Tetragonal La2Pd4CuGa3 from first principles

The starting structure is a calculated one from the Alexandria database (agm004528724).

How was it computed?
VASP relaxed the cell in PBEsol, with PBE PAW potentials (Cu, Ga_d, Pd, La), a 500 eV cutoff, Gaussian smearing of 0.1 eV. A copy was also relaxed with the machine-learned potential PET-OMat-S and r2SCAN (VASP).

Computing times, on virtual CPUs of a shared Intel Xeon server
Method | k-points | One run
PBEsol (VASP) | 8×8×3 | 66 s on 6 CPUs
mBEEF (VASP) | 8×8×3 | 12 min on 2 CPUs
r2SCAN (VASP) | 8×8×3 | 2.7 min on 8 CPUs
PET-OMat-S | n/a | under 1 s on 1 CPU
One run is the wall time to compute the 10-atom cell from scratch, at fixed geometry with those k-points, plus any analysis of its bands, orbitals and charges, which differs between methods.

The density of states is a broadened average over interpolated bands, and can be 20% or more from the value at the Fermi level itself.

Where are the atoms?
The crystal is tetragonal (P-4m2). Its primitive cell in fractional coordinates:
a, b, c = 4.254, 4.254, 10.371 Å; α, β, γ = 90°, 90°, 90°
Cu 0.5 0.5 0.5
Ga 0 0 0.5
Ga 0 0.5 0.8724
Ga 0.5 0 0.1276
Pd 0 0 0
Pd 0.5 0.5 0
Pd 0 0.5 0.6333
Pd 0.5 0 0.3667
La 0 0.5 0.2573
La 0.5 0 0.7427

What does the calculation predict?
Method | Formation energy (eV/atom) | Volume per atom (Å³) | Bulk modulus (GPa) | Density of states at E_F (states/eV per atom)
PBEsol | −0.731 | 18.77 | n/a | 0.69
PET-OMat-S | −0.744 | 19.71 | 95 | n/a
r2SCAN | −0.786 | 19.31 | n/a | 0.63

It has no band gap in PBEsol.

What is known of its stability?
At 0 K, PET-OMat-S finds no imaginary vibration in a supercell of 40 atoms.